Relaxed structures: Sc4BiTe3

In Sc4BiTe3, a fraction x of the Te atoms was replaced by Se. Every composition used one cell of 8 atoms with 3 of these sites, and the atoms and the lattice relaxed.

Sc4BiTe3 (I4/mmm), relaxed in PBEsol (GPAW):
{"group": "I4/mmm", "cell": {"a": 5.833, "c": 11.667}, "sites": [["Bi", "2a", 0, 0, 0], ["Sc", "4c", 0, 0.5, 0], ["Sc", "4e", 0, 0, 0.2519], ["Te", "2b", 0, 0, 0.5], ["Te", "4d", 0, 0.5, 0.25]]}

Sc4BiTe2Se (I4/mmm), relaxed in PBEsol (GPAW):
{"group": "I4/mmm", "cell": {"a": 5.744, "c": 11.5}, "sites": [["Bi", "2a", 0, 0, 0], ["Sc", "4c", 0, 0.5, 0], ["Sc", "4e", 0, 0, 0.2689], ["Se", "2b", 0, 0, 0.5], ["Te", "4d", 0, 0.5, 0.25]]}

Sc4BiTeSe2 (I-4m2), relaxed in PBEsol (GPAW):
{"group": "I-4m2", "cell": {"a": 5.659, "c": 11.278}, "sites": [["Bi", "2a", 0, 0, 0], ["Sc", "4e", 0, 0, 0.2643], ["Sc", "4f", 0, 0.5, 0.0152], ["Se", "2b", 0, 0, 0.5], ["Se", "2c", 0, 0.5, 0.25], ["Te", "2d", 0, 0.5, 0.75]]}

Sc4BiSe3 (I4/mmm), relaxed in r2SCAN (VASP):
{"group": "I4/mmm", "cell": {"a": 5.636, "c": 11.221}, "sites": [["Bi", "2a", 0, 0, 0], ["Sc", "4c", 0, 0.5, 0], ["Sc", "4e", 0, 0, 0.263], ["Se", "2b", 0, 0, 0.5], ["Se", "4d", 0, 0.5, 0.25]]}
